Relaxed structures: Zn3SSeTe

In Zn3SSeTe, one Zn atom in 15 (next to 2 S and 2 Se) was replaced by Ga or In. All runs used one cell of 30 atoms, in which the atoms and the lattice relaxed.

Zn3SSeTe (C2), relaxed in r2SCAN (VASP):
{"group": "C2", "cell": {"a": 5.742, "b": 17.056, "c": 4.06, "beta": 134.96}, "sites": [["S", "2b", 0, 0.912, 0.5], ["Se", "2b", 0, 0.2574, 0.5], ["Te", "2b", 0, 0.5807, 0.5], ["Zn", "2a", 0, 0.1754, 0], ["Zn", "2a", 0, 0.4856, 0], ["Zn", "2a", 0, 0.839, 0]]}

Zn3SSeTe (started in C2), relaxed in PBEsol (VASP) (doubtful: it relaxed to a cell whose proportions differ from the given one's by over 8%):
{"group": "Imm2", "cell": {"a": 4.034, "b": 4.035, "c": 16.984}, "sites": [["S", "2b", 0, 0.5, 0.4121], ["Se", "2b", 0, 0.5, 0.7573], ["Te", "2b", 0, 0.5, 0.0806], ["Zn", "2a", 0, 0, 0.1754], ["Zn", "2a", 0, 0, 0.4855], ["Zn", "2a", 0, 0, 0.8391]]}

Ga substituting for Zn (next to 2 S and 2 Se) in Zn3SSeTe (C2), 1 in 15, spin-polarized, relaxed in r2SCAN (VASP):
30
Lattice="8.2404 -4.0569 0 -4.1187 -8.1107 0 6.1795 2.0269 -8.5166" pbc="T T T"
Zn 8.275 -8.111 -8.294
Zn 4.087 -4.058 -8.294
Zn 12.36 -4.057 -8.268
Zn 8.285 -4.049 -8.274
Zn 8.195 -0.009 -8.274
S 3.903 -6.082 -7.048
S 8.459 -6.087 -7.048
S 4.181 -2.036 -7.019
S 8.24 -2.029 -6.998
S 12.299 -2.022 -7.019
Ga 6.181 -6.084 -5.93
Zn 1.942 -6.076 -5.761
Zn 10.419 -6.092 -5.761
Zn 6.198 -2.031 -5.772
Zn 10.282 -2.027 -5.772
Se 2.033 -8.113 -4.37
Se 6.181 -8.113 -4.357
Se 6.181 -4.056 -4.357
Se 10.328 -4.056 -4.37
Se 2.061 -4.056 -4.346
Zn 0.001 -8.111 -2.96
Zn 4.092 -8.098 -3.012
Zn 0.007 -4.066 -2.964
Zn 8.27 -4.071 -3.012
Zn 4.114 -4.046 -2.964
Te 4.121 -10.14 -1.412
Te 4.139 -6.084 -1.373
Te -0.018 -2.028 -1.373
Te 0.013 -6.094 -1.322
Te 4.109 -2.018 -1.322

Ga substituting for Zn (next to 2 S and 2 Se) in Zn3SSeTe (C2), 1 in 15, spin-polarized, relaxed in PBEsol (VASP) (doubtful: it relaxed to a cell whose proportions differ from the given one's by over 8%):
30
Lattice="8.1791 -4.036 0 -4.0881 -8.0692 0 6.1336 2.0166 -8.4815" pbc="T T T"
Zn 8.206 -8.08 -8.254
Zn 4.064 -4.026 -8.254
Zn 8.213 -4.031 -8.241
Zn 12.268 -4.037 -8.234
Zn 8.145 -0.006 -8.241
S 8.362 -6.059 -7.021
S 3.908 -6.047 -7.021
S 4.149 -2.02 -6.991
S 8.179 -2.019 -6.98
S 12.209 -2.017 -6.991
Ga 6.135 -6.053 -5.878
Zn 6.158 -2.011 -5.753
Zn 10.2 -2.026 -5.753
Zn 10.331 -6.062 -5.747
Zn 1.939 -6.044 -5.747
Se 2.024 -8.065 -4.354
Se 10.245 -4.042 -4.354
Se 6.132 -8.089 -4.33
Se 2.045 -4.035 -4.338
Se 6.138 -4.017 -4.33
Zn 0.001 -8.07 -2.958
Zn 4.06 -8.06 -2.987
Zn 0.01 -4.048 -2.957
Zn 4.081 -4.022 -2.957
Zn 8.209 -4.047 -2.987
Te 4.091 -10.088 -1.39
Te 4.105 -6.05 -1.366
Te -0.015 -2.021 -1.366
Te 0.01 -6.064 -1.325
Te 4.081 -2.006 -1.325

In substituting for Zn (next to 2 S and 2 Se) in Zn3SSeTe (C2), 1 in 15, spin-polarized, relaxed in r2SCAN (VASP):
30
Lattice="8.2776 -4.0725 0 -4.1363 -8.1401 0 6.2069 2.0338 -8.5618" pbc="T T T"
Zn 8.325 -8.17 -8.344
Zn 8.346 -4.062 -8.337
Zn 12.416 -4.073 -8.323
Zn 4.093 -4.044 -8.344
Zn 8.208 -0.012 -8.337
S 3.79 -6.096 -7.158
S 8.628 -6.118 -7.158
S 4.23 -2.033 -7.055
S 12.325 -2.041 -7.055
S 8.277 -2.037 -7.045
In 6.209 -6.107 -6.002
Zn 1.903 -6.092 -5.784
Zn 10.515 -6.123 -5.784
Zn 10.308 -2.069 -5.798
Zn 6.246 -2.006 -5.798
Se 2.037 -8.119 -4.386
Se 2.07 -4.071 -4.364
Se 10.381 -4.096 -4.386
Se 6.201 -8.247 -4.311
Se 6.216 -3.968 -4.311
Zn 0.002 -8.141 -2.971
Zn 4.086 -8.132 -3.006
Zn 0.018 -4.113 -2.968
Zn 8.331 -4.083 -3.006
Zn 4.123 -4.029 -2.968
Te 4.141 -10.177 -1.419
Te 4.17 -6.089 -1.4
Te -0.03 -2.053 -1.4
Te 0.019 -6.132 -1.307
Te 4.122 -2.01 -1.307

In substituting for Zn (next to 2 S and 2 Se) in Zn3SSeTe (C2), 1 in 15, spin-polarized, relaxed in PBEsol (VASP) (doubtful: it relaxed to a cell whose proportions differ from the given one's by over 8%):
30
Lattice="8.2198 -4.0513 0 -4.1071 -8.0973 0 6.1635 2.023 -8.5235" pbc="T T T"
Zn 8.261 -8.136 -8.31
Zn 12.329 -4.052 -8.277
Zn 4.07 -4.015 -8.31
Zn 8.287 -4.034 -8.299
Zn 8.151 -0.019 -8.299
S 3.788 -6.062 -7.133
S 8.543 -6.089 -7.133
S 4.197 -2.021 -7.025
S 8.219 -2.027 -7.017
S 12.242 -2.032 -7.025
In 6.166 -6.075 -5.955
Zn 1.904 -6.051 -5.766
Zn 10.428 -6.099 -5.766
Zn 10.236 -2.065 -5.777
Zn 6.202 -1.988 -5.777
Se 2.024 -8.07 -4.37
Se 10.308 -4.081 -4.37
Se 6.156 -8.216 -4.286
Se 2.056 -4.05 -4.343
Se 6.175 -3.935 -4.286
Zn 0.002 -8.098 -2.961
Zn 4.055 -8.09 -2.991
Zn 0.016 -4.093 -2.951
Zn 8.277 -4.061 -2.991
Zn 4.095 -4.007 -2.951
Te 4.112 -10.124 -1.407
Te 4.144 -6.058 -1.39
Te -0.032 -2.042 -1.39
Te 0.021 -6.101 -1.303
Te 4.091 -1.998 -1.303
